Relaxed structures: Mg2Cd2Se3Te

Films of Mg2Cd2Se3Te with (11-20) faces were cut to different thicknesses. Each has the bulk's composition, and bare surfaces. Indices refer to the conventional cell of the ordered crystal (R3m). The in-plane lattice was held at the bulk's, and all atoms relaxed.

Mg2Cd2Se3Te (R3m), relaxed in HSE06:
{"group": "R3m", "cell": {"a": 4.358, "c": 42.673}, "sites": [["Cd", "3a", 0, 0, 0.2488], ["Cd", "3a", 0, 0, 0.7548], ["Mg", "3a", 0, 0, 0.5009], ["Mg", "3a", 0, 0, 0.9952], ["Se", "3a", 0, 0, 0.3113], ["Se", "3a", 0, 0, 0.5614], ["Se", "3a", 0, 0, 0.817], ["Te", "3a", 0, 0, 0.0608]]}

The (11-20) surface of Mg2Cd2Se3Te (R3m), 4.3 Å film, relaxed in HSE06:
16
Lattice="14.4443 0.0103 0 -1.3197 7.4308 0 0 0 15.1668" pbc="T T F"
Te 1.835 3.883 6.041
Se 9.699 0.233 6.342
Se 5.89 2.067 6.437
Se 12.362 5.949 6.422
Mg -0.633 4.059 7.248
Mg 7.359 0.214 7.282
Cd 3.44 1.981 7.283
Cd 9.925 5.804 7.28
Mg 0.027 0.344 7.919
Cd 10.585 2.088 7.887
Mg 6.699 3.929 7.885
Cd 2.78 5.696 7.883
Se 13.022 2.233 8.745
Se 5.23 5.782 8.73
Se 9.039 3.949 8.824
Te 2.495 0.167 9.126

The (11-20) surface of Mg2Cd2Se3Te (R3m), 4.3 Å film, relaxed in PBEsol:
16
Lattice="14.3077 -0.0001 0 -1.3126 7.3904 0 0 0 15.1668" pbc="T T F"
Te 1.813 3.81 6.051
Se 9.617 0.212 6.339
Se 5.82 2.057 6.404
Se 12.231 5.928 6.38
Mg 7.288 0.231 7.318
Cd 3.412 1.936 7.311
Mg -0.63 4.088 7.305
Cd 9.837 5.756 7.298
Mg 6.631 3.926 7.849
Mg 0.026 0.393 7.861
Cd 10.493 2.061 7.868
Cd 2.756 5.631 7.855
Se 12.888 2.233 8.787
Se 8.961 3.908 8.828
Se 5.164 5.752 8.763
Te 2.469 0.115 9.116

The (11-20) surface of Mg2Cd2Se3Te (R3m), 4.3 Å film, relaxed in r2SCAN:
16
Lattice="14.4318 0.0118 0 -1.3178 7.4201 0 0 0 15.1668" pbc="T T F"
Te 1.834 3.869 6.027
Se 9.689 0.233 6.336
Se 5.881 2.056 6.441
Se 12.352 5.947 6.423
Mg -0.629 4.061 7.25
Mg 7.354 0.212 7.286
Cd 3.434 1.978 7.299
Cd 9.919 5.804 7.293
Mg 0.03 0.351 7.917
Cd 10.578 2.093 7.874
Mg 6.696 3.922 7.881
Cd 2.776 5.688 7.867
Se 13.011 2.237 8.744
Se 5.222 5.766 8.726
Se 9.03 3.943 8.831
Te 2.493 0.159 9.14

The (11-20) surface of Mg2Cd2Se3Te (R3m), 6.5 Å film, relaxed in HSE06:
24
Lattice="14.4443 0.0103 0 -1.3197 7.4308 0 0 0 17.3336" pbc="T T F"
Te 1.92 4.236 6.119
Se 9.773 0.432 6.377
Se 6.068 2.282 6.457
Se 12.42 5.998 6.467
Cd 3.522 2.108 6.787
Mg 7.333 0.165 6.93
Mg -0.692 3.901 6.901
Cd 9.892 5.795 6.913
Te 2.513 0.324 8.667
Cd 10.371 1.659 8.667
Se 13.042 2.2 8.667
Mg 6.528 3.544 8.667
Se 9.075 4.014 8.667
Cd 2.597 5.302 8.667
Se 5.274 5.866 8.667
Mg 12.883 7.264 8.667
Mg 7.333 0.165 10.403
Mg -0.692 3.901 10.432
Cd 9.892 5.795 10.421
Cd 3.522 2.108 10.546
Se 6.068 2.282 10.876
Se 12.42 5.998 10.867
Se 9.773 0.432 10.956
Te 1.92 4.236 11.215

The (11-20) surface of Mg2Cd2Se3Te (R3m), 6.5 Å film, relaxed in PBEsol:
24
Lattice="14.3077 -0.0001 0 -1.3126 7.3904 0 0 0 17.3336" pbc="T T F"
Te 1.918 4.219 6.125
Se 9.699 0.431 6.374
Se 6.011 2.284 6.438
Se 12.299 5.972 6.447
Cd 3.491 2.107 6.844
Mg 7.259 0.162 6.947
Mg -0.69 3.883 6.92
Cd 9.799 5.768 6.966
Te 2.493 0.295 8.667
Cd 10.259 1.613 8.667
Se 12.898 2.164 8.667
Mg 6.448 3.504 8.667
Se 8.992 3.964 8.667
Cd 2.559 5.238 8.667
Se 5.202 5.816 8.667
Mg 12.737 7.198 8.667
Mg 7.259 0.162 10.386
Mg -0.69 3.883 10.414
Cd 9.799 5.768 10.367
Cd 3.491 2.107 10.489
Se 6.011 2.284 10.896
Se 12.299 5.972 10.886
Se 9.699 0.431 10.96
Te 1.918 4.219 11.208

The (11-20) surface of Mg2Cd2Se3Te (R3m), 6.5 Å film, relaxed in r2SCAN:
24
Lattice="14.4318 0.0118 0 -1.3178 7.4201 0 0 0 17.3336" pbc="T T F"
Te 1.92 4.231 6.109
Se 9.763 0.432 6.372
Se 6.067 2.285 6.459
Se 12.41 5.996 6.469
Cd 3.524 2.114 6.808
Mg 7.323 0.165 6.927
Mg 13.737 3.908 6.897
Cd 9.886 5.794 6.935
Te 2.513 0.312 8.667
Cd 10.361 1.641 8.667
Se 13.029 2.201 8.667
Mg 6.522 3.543 8.667
Se 9.068 3.996 8.667
Cd 2.594 5.27 8.667
Se 5.269 5.858 8.667
Mg 12.87 7.261 8.667
Mg 7.323 0.165 10.407
Mg 13.737 3.908 10.436
Cd 9.886 5.794 10.399
Cd 3.524 2.114 10.526
Se 6.067 2.285 10.875
Se 12.41 5.996 10.865
Se 9.763 0.432 10.962
Te 1.92 4.231 11.225

The (11-20) surface of Mg2Cd2Se3Te (R3m), 8.7 Å film, relaxed in HSE06:
32
Lattice="14.4443 0.0103 0 -1.3197 7.4308 0 0 0 19.5004" pbc="T T F"
Te 1.91 4.199 5.961
Se 9.787 0.417 6.322
Se 6.059 2.287 6.462
Se 12.396 5.994 6.484
Cd 3.513 2.16 6.877
Mg -0.617 3.99 7.043
Mg 7.393 0.244 7.076
Cd 9.886 5.828 7.077
Cd 2.694 5.426 8.356
Cd 10.433 1.771 8.472
Mg 6.531 3.593 8.591
Mg 12.902 7.338 8.573
Te 2.537 0.362 8.743
Se 13.063 2.25 8.731
Se 5.313 5.907 8.732
Se 9.078 4.052 8.805
Se 9.738 0.336 10.696
Se 5.973 2.191 10.769
Te 1.878 4.077 10.757
Se 12.403 5.966 10.77
Mg 13.562 3.622 10.927
Mg 5.871 7.308 10.909
Cd 9.773 5.486 11.028
Cd 3.354 1.711 11.145
Cd 10.546 2.113 12.423
Mg 6.733 3.96 12.424
Mg 0.043 0.275 12.457
Cd 2.853 5.875 12.623
Se 13.056 2.278 13.017
Se 5.399 6.002 13.039
Se 9.127 4.133 13.178
Te 2.57 0.484 13.54

The (11-20) surface of Mg2Cd2Se3Te (R3m), 8.7 Å film, relaxed in PBEsol:
32
Lattice="14.3077 -0.0001 0 -1.3126 7.3904 0 0 0 19.5004" pbc="T T F"
Te 1.908 4.173 5.971
Se 9.714 0.411 6.332
Se 5.995 2.28 6.437
Se 12.266 5.961 6.458
Cd 3.481 2.16 6.949
Mg 7.327 0.257 7.129
Mg -0.603 3.994 7.098
Cd 9.794 5.801 7.144
Cd 2.661 5.373 8.357
Cd 10.332 1.74 8.48
Mg 6.451 3.561 8.576
Mg 12.759 7.285 8.556
Te 2.519 0.338 8.766
Se 12.929 2.225 8.758
Se 8.993 4.007 8.826
Se 5.246 5.862 8.759
Se 9.649 0.312 10.675
Se 5.902 2.167 10.741
Te 1.863 4.033 10.734
Se 12.273 5.921 10.742
Mg 13.415 3.59 10.945
Mg 5.795 7.257 10.924
Cd 9.675 5.435 11.02
Cd 3.317 1.678 11.144
Mg 0.054 0.299 12.402
Cd 10.45 2.105 12.356
Mg 6.671 3.952 12.371
Cd 2.825 5.855 12.552
Se 12.922 2.266 13.043
Se 5.339 5.975 13.064
Se 9.057 4.106 13.168
Te 2.564 0.478 13.529

The (11-20) surface of Mg2Cd2Se3Te (R3m), 8.7 Å film, relaxed in r2SCAN:
32
Lattice="14.4318 0.0118 0 -1.3178 7.4201 0 0 0 19.5004" pbc="T T F"
Te 1.91 4.193 5.943
Se 9.78 0.417 6.312
Se 6.056 2.29 6.469
Se 12.381 5.99 6.492
Cd 3.512 2.171 6.903
Mg -0.617 3.987 7.036
Mg 7.387 0.246 7.07
Cd 9.876 5.83 7.109
Cd 2.694 5.404 8.346
Cd 10.426 1.762 8.466
Mg 6.523 3.589 8.6
Mg 12.888 7.332 8.58
Te 2.538 0.353 8.75
Se 13.052 2.252 8.726
Se 5.31 5.899 8.727
Se 9.069 4.037 8.819
Se 9.728 0.327 10.681
Se 5.969 2.189 10.774
Te 1.879 4.063 10.751
Se 12.393 5.962 10.774
Mg 13.547 3.622 10.921
Mg 5.864 7.299 10.901
Cd 9.768 5.472 11.035
Cd 3.353 1.694 11.155
Cd 10.535 2.12 12.391
Mg 6.728 3.956 12.43
Mg 0.041 0.277 12.464
Cd 2.853 5.881 12.597
Se 13.04 2.28 13.008
Se 5.397 6 13.032
Se 9.121 4.127 13.189
Te 2.569 0.483 13.557

The (11-20) surface of Mg2Cd2Se3Te (R3m), 10.8 Å film, relaxed in HSE06:
40
Lattice="14.4443 0.0103 0 -1.3197 7.4308 0 0 0 21.6672" pbc="T T F"
Te 1.912 4.266 5.965
Se 9.803 0.466 6.372
Se 6.107 2.341 6.481
Se 12.433 6.022 6.516
Cd 3.551 2.217 6.748
Mg -0.617 3.983 7.019
Cd 9.915 5.857 7.013
Mg 7.396 0.264 7.058
Cd 2.682 5.433 8.413
Te 2.537 0.388 8.553
Cd 10.42 1.747 8.59
Mg 12.911 7.338 8.646
Se 13.059 2.244 8.709
Mg 6.545 3.61 8.656
Se 9.087 4.059 8.707
Se 5.313 5.919 8.706
Se 9.744 0.387 10.834
Cd 3.404 1.767 10.834
Se 6.031 2.233 10.834
Mg 13.562 3.632 10.834
Te 1.886 4.142 10.834
Cd 9.763 5.502 10.834
Se 12.401 5.984 10.834
Mg 5.86 7.311 10.834
Se 13.059 2.244 12.958
Mg 6.545 3.61 13.012
Se 9.087 4.059 12.96
Se 5.313 5.919 12.961
Mg 12.911 7.338 13.021
Te 2.537 0.388 13.114
Cd 10.42 1.747 13.077
Cd 2.682 5.433 13.254
Mg 7.396 0.264 14.609
Mg -0.617 3.983 14.648
Cd 9.915 5.857 14.654
Cd 3.551 2.217 14.919
Se 6.107 2.341 15.186
Se 12.433 6.022 15.151
Se 9.803 0.466 15.295
Te 1.912 4.266 15.702

The (11-20) surface of Mg2Cd2Se3Te (R3m), 10.8 Å film, relaxed in PBEsol:
40
Lattice="14.3077 -0.0001 0 -1.3126 7.3904 0 0 0 21.6672" pbc="T T F"
Te 1.914 4.252 5.984
Se 9.731 0.463 6.388
Se 6.055 2.345 6.467
Se 12.313 6 6.504
Cd 3.526 2.225 6.821
Mg 7.327 0.271 7.098
Mg -0.604 3.981 7.063
Cd 9.827 5.833 7.086
Cd 2.641 5.381 8.43
Te 2.521 0.373 8.573
Cd 10.31 1.713 8.608
Se 12.919 2.213 8.718
Mg 6.468 3.576 8.661
Se 9.006 4.017 8.73
Se 5.242 5.869 8.717
Mg 12.772 7.282 8.652
Se 9.653 0.371 10.834
Cd 3.367 1.75 10.834
Se 5.968 2.21 10.834
Mg 13.411 3.59 10.834
Te 1.866 4.11 10.834
Cd 9.663 5.462 10.834
Se 12.275 5.938 10.834
Mg 5.782 7.251 10.834
Se 12.919 2.213 12.949
Se 9.006 4.017 12.937
Se 5.242 5.869 12.95
Mg 6.468 3.576 13.006
Mg 12.772 7.282 13.015
Te 2.521 0.373 13.094
Cd 10.31 1.713 13.059
Cd 2.641 5.381 13.237
Mg 7.327 0.271 14.569
Mg -0.604 3.981 14.604
Cd 9.827 5.833 14.581
Cd 3.526 2.225 14.846
Se 6.055 2.345 15.2
Se 12.313 6 15.163
Se 9.731 0.463 15.279
Te 1.914 4.252 15.683

The (11-20) surface of Mg2Cd2Se3Te (R3m), 10.8 Å film, relaxed in r2SCAN:
40
Lattice="14.4318 0.0118 0 -1.3178 7.4201 0 0 0 21.6672" pbc="T T F"
Te 1.911 4.263 5.952
Se 9.794 0.468 6.37
Se 6.105 2.344 6.485
Se 12.42 6.018 6.521
Cd 3.552 2.23 6.77
Mg -0.619 3.978 7.016
Cd 9.906 5.859 7.041
Mg 7.388 0.265 7.056
Cd 2.681 5.411 8.408
Te 2.537 0.382 8.554
Cd 10.411 1.735 8.594
Mg 12.899 7.333 8.649
Se 13.047 2.243 8.71
Mg 6.539 3.607 8.66
Se 9.079 4.045 8.716
Se 5.31 5.91 8.706
Se 9.732 0.381 10.834
Cd 3.408 1.76 10.834
Se 6.03 2.231 10.834
Mg 13.544 3.629 10.834
Te 1.885 4.133 10.834
Cd 9.76 5.494 10.834
Se 12.394 5.981 10.834
Mg 5.85 7.298 10.834
Se 13.047 2.243 12.958
Mg 6.539 3.607 13.007
Se 9.079 4.045 12.951
Se 5.31 5.91 12.961
Mg 12.899 7.333 13.018
Te 2.537 0.382 13.113
Cd 10.411 1.735 13.073
Cd 2.681 5.411 13.259
Mg 7.388 0.265 14.611
Cd 9.906 5.859 14.626
Mg -0.619 3.978 14.651
Cd 3.552 2.23 14.897
Se 12.42 6.018 15.146
Se 6.105 2.344 15.182
Se 9.794 0.468 15.298
Te 1.911 4.263 15.715
